Trigonal AsAl3B2N6 from first principles

AsAl3B2N6 was built from GaAl3B2N6 (P3m1; itself made from BN by substitution) by replacing Ga by As.

How was it computed?
VASP relaxed the cell in PBE, with PBE PAW potentials (B, N, Al, As), a 520 eV cutoff, Gaussian smearing of 0.1 eV. A copy was also relaxed with the machine-learned potential PET-MAD-S 1.6.

Computing times, on virtual CPUs of a shared server
Method | k-points | One run
PBE (VASP) | 13×13×2 | 2.3 min on 1 CPU
PET-MAD-S 1.6 | n/a | under 1 s on 1 CPU
One run is the wall time to compute the 12-atom cell from scratch, at fixed geometry with those k-points, plus any analysis of its bands, orbitals and charges, which differs between methods.

A machine-learned potential finds that this structure, once disturbed, distorts and gains at least 189 meV per atom. The density of states is a broadened average over interpolated bands, and can be 20% or more from the value at the Fermi level itself. The orbitals' densities at the program's own Fermi level add up to more than the PBE density of states. Two such values in three are over 10% too low, and some by half.

Where are the atoms?
Trigonal, P3m1 (No. 156), with a = 2.928 Å, c = 15.576 Å
B 1b (1/3, 2/3, 0.1782), 1c (2/3, 1/3, 0.8111)
N 1b (1/3, 2/3, 0.0802), 1c (2/3, 1/3, 0.2095), 1a (0, 0, 0.3774), 1b (1/3, 2/3, 0.5440), 1c (2/3, 1/3, 0.7095), 1a (0, 0, 0.8372)
Al 1c (2/3, 1/3, 0.3328), 1a (0, 0, 0.4992), 1b (1/3, 2/3, 0.6658)
As 1a (0, 0, 0.0052)

What does the calculation predict?
Formation energy (eV/atom): PBE gives −0.586, PET-MAD-S 1.6 gives −0.754
Volume per atom (Å³): PBE gives 9.63, PET-MAD-S 1.6 gives 9.35
Density of states within 0.4 eV of E_F (states/eV per atom): PBE gives 0.25

It has no band gap in PBE, and the states at the Fermi level are mainly N p.

What is known of its stability?
At 0 K, PET-MAD-S 1.6 finds it unstable against strain.